Orthorhombic TbCrSi3 from first principles

The starting structure is that of YNiGe3 (Cmmm), with Y replaced by Tb, Ni replaced by Cr, and Ge replaced by Si.

VASP relaxed the atoms and the lattice in PBE, with PBE PAW potentials (Si, Cr_pv, Tb_3), a 520 eV cutoff, Gaussian smearing of 0.1 eV and 7×7×1 k-points along the computed cell's own vectors. The spins are collinear and spin–orbit coupling is left out, so no moment has an orbital part. An atom's moment is the part within a sphere round it, so the atoms' moments needn't add up to the cell's. In a test, such moments on V to Ni lay typically 0.2 to 0.4 μB from measured ordered moments. In a test, a search of spin orders like the one below ended with antiparallel spins for three in four known antiferromagnets, and with parallel ones for seven in eight ferromagnets.

Computing times, on virtual CPUs of a shared Intel Xeon server
Method | k-points | Work | Runs | Total CPU time
PBE (VASP) | 7×7×1 | 1 cell of 20 atoms, relaxed | 9 | 3 h
A total includes any relaxation, mostly from another method's geometry, and further runs for band edges, spin states, other properties or references, whose cells and meshes can differ.

A machine-learned potential finds that the relaxed structure, once disturbed, distorts and gains about 16 meV per atom or more. The 4f electrons of Tb are frozen in the core, as in Tb³⁺, so no computed moment includes theirs. By Hund's rules the free ion has 9 μB, from spin and orbit together, and a crystal's field can lower that. The PBE formation energy is against the pure elements, each relaxed by the same method, and has no fitted corrections. In a test on known compounds, such values lay typically 0.05 eV per atom from measured enthalpies, and over 0.18 in one case of ten. It doesn't show whether the crystal is stable against other compounds.

The crystal is orthorhombic (Cmmm). Its 20-atom cell in extended XYZ format, in Å:
20
Lattice="3.9005 0 0 0 0 3.9853 0 -22.4397 0" pbc="T T T"
Si 0 -1.194 0
Si 1.95 -10.026 0
Si 0 -6.324 0
Si 1.95 -4.896 0
Si 0 -10.015 1.993
Si 1.95 -1.205 1.993
Si 1.95 -12.414 0
Si 0 -21.246 0
Si 1.95 -17.544 0
Si 0 -16.116 0
Si 1.95 -21.235 1.993
Si 0 -12.424 1.993
Cr 1.95 -2.489 0
Cr 0 -8.731 0
Cr 0 -13.709 0
Cr 1.95 -19.951 0
Tb 1.95 -7.388 1.993
Tb 0 -3.832 1.993
Tb 0 -18.608 1.993
Tb 1.95 -15.051 1.993

Spin moments in μB, without the 4f electrons of Tb, in the same order of atoms:
PBE: −0.02 0.02 0.01 −0.01 0.02 −0.02 0.02 −0.02 −0.01 0.01 −0.02 0.02 1.23 −1.23 −1.23 1.23 −0.01 0.01 0.01 −0.01

Net spin moment of the 20-atom cell, without the 4f electrons of Tb: PBE gives 0.00 μB
Formation energy: PBE gives −0.289 eV/atom
Volume: PBE gives 17.44 Å³ per atom

In PBE the state given has antiparallel spins that cancel, and no gap or one of under 0.1 eV. Its spins started with sizes of 3 μB on Cr. The cell was doubled to hold this order. The crystal was first relaxed from a start with parallel spins, and two other patterns of signs were then tried at that geometry. The lower lay 2 meV per atom of Cr below the first state, so it was relaxed in its turn and is the one given. The first had parallel spins, with a net moment of 4.91 μB for this cell. So small a difference leaves the true order open. The relaxation kept the symmetry of the atoms and their starting spins. Any distortions of under 0.02 Å were then averaged out.